Mg2CoZn2Cd (C2/m)

Mg2CoZn2Cd was built from Mg2CoZn3 (R-3m) by replacing 33.3% of the Zn by Cu in an ordered pattern, then replacing Cu by Cd.

Method
Structure relaxed by r2SCAN in our DFT code. Relaxed separately: the hybrid HSE06 (our DFT code) and PBEsol (our DFT code).

Computing times, on virtual CPUs of a shared AMD EPYC server
Method | k-points | One run
r2SCAN (our DFT code) | 9×9×9 | 1.8 min on 2 CPUs
PBEsol (our DFT code) | 9×9×9 | 1.9 min on 1 CPU
r2SCAN+SOC (VASP) | 9×9×9 | not given
r2SCAN+rVV10 (our DFT code) | 9×9×9 | 66 s on 2 CPUs
HSE06 (our DFT code) | 7×7×7 | 1.7 min on 8 CPUs
One run is the wall time to compute the 6-atom cell from scratch, at fixed geometry with those k-points, plus any analysis of its bands, orbitals and charges, which differs between methods.

r2SCAN tends to overstate a metal's moments. HSE06 tends to make a metal's bands too wide and its moments too large, so a GGA is often nearer to measurement. The density of states is a broadened average over interpolated bands, and can be 20% or more from the value at the Fermi level itself. The spins were started parallel, and another order may lie lower.

Structure
data_Mg2CoZn2Cd
_symmetry_space_group_name_H-M 'C2/m'
_symmetry_Int_Tables_number 12
_cell_length_a 8.889
_cell_length_b 5.11
_cell_length_c 5.294
_cell_angle_alpha 90
_cell_angle_beta 123.71
_cell_angle_gamma 90
loop_
_atom_site_label
_atom_site_fract_x
_atom_site_fract_y
_atom_site_fract_z
Mg1 0.6195 0 0.3471
Co1 0 0 0
Cd1 0 0 0.5
Zn1 0.25 0.25 0

Properties
Property | Method and value
Formation energy (eV/atom) | r2SCAN gives −0.036, HSE06 gives −0.104, PBEsol gives −0.064
Spin moment per atom (μB) | r2SCAN gives 0.22, HSE06 gives 0.30, PBEsol gives 0.06
Volume per atom (Å³) | r2SCAN gives 16.67, HSE06 gives 17.69, PBEsol gives 16.06
Bulk modulus (GPa) | PBEsol gives 85
Density of states at E_F (states/eV per atom) | r2SCAN gives 0.32, HSE06 gives 0.27, PBEsol gives 0.51
Shear modulus (GPa) | PBEsol gives 47

It has no band gap in r2SCAN. It has none in HSE06 either.

Stability
At 0 K, r2SCAN finds no imaginary vibration at the zone centre, though HSE06 finds it unstable, with imaginary vibration at the zone centre (down to 258i cm⁻¹).